Crystal record: Ti4Pt4Sn3Si (P-43m)

This crystal was built from TiPtSn (F-43m) by replacing 25% of the Sn by Si in an ordered pattern.

Method
The geometry is from r2SCAN (VASP, 450 eV cutoff) under symmetry constraints. Single-point runs followed with the hybrid HSE06 (VASP).

Computing times, on virtual CPUs of a shared Intel Xeon server
Method | k-points | One run
r2SCAN (VASP) | 4×4×4 | 3.4 min on 1 CPU
LAK (VASP) | 4×4×4 | 6.8 min on 1 CPU
TM (VASP) | 4×4×4 | 5.6 min on 2 CPUs
HSE06 (VASP) | 3×3×3 | 6.8 min on 8 CPUs
One run is the wall time to compute the 12-atom cell from scratch, at fixed geometry with those k-points, plus any analysis of its bands, orbitals and charges, which differs between methods.

Spin-orbit coupling is left out of the properties listed below, though the crystal holds Pt. The thermal expansion is from quasi-harmonic theory to first order, for the perfect crystal. Against 74 measured crystals, r2SCAN's mean coefficient was typically 10% off, and one time in ten 30% or more. PBEsol's was no worse, at 9% and 21%. The phonons were computed in supercells, with k-meshes of their own. The learned potential's expansion is only a rough guide: typically 10% off PBEsol's, and at times a third or more.

Structure
The crystal is cubic (P-43m). Its primitive cell in extended XYZ format, in Å:
12
Lattice="0 6.1124 0 0 0 -6.1124 -6.1124 0 0" pbc="T T T"
Ti 0 0 0
Ti -3.056 0 -3.056
Ti -3.056 3.056 0
Ti 0 3.056 -3.056
Si -3.056 3.056 -3.056
Sn 0 3.056 0
Sn 0 0 -3.056
Sn -3.056 0 0
Pt -1.594 4.519 -1.594
Pt -4.519 4.519 -4.519
Pt -4.519 1.594 -1.594
Pt -1.594 1.594 -4.519

Stability
At 0 K, r2SCAN finds no imaginary vibration at the zone centre. Its r2SCAN energy of mixing from TiPtSn and TiPtSi in the F-43m structure is +15 meV/atom.

Properties
Property | r2SCAN | HSE06
Band gap (eV) | 0.99 | 1.35
Formation energy (eV/atom) | −0.959 | n/a
Volume per atom (Å³) | 19.03 | n/a
Mean linear thermal expansion coefficient at 300 K (10⁻⁶/K) | 7.03 | n/a

In r2SCAN the gap is direct in this ordered cell; the valence edge is mainly Ti d; the conduction edge is mainly Ti d.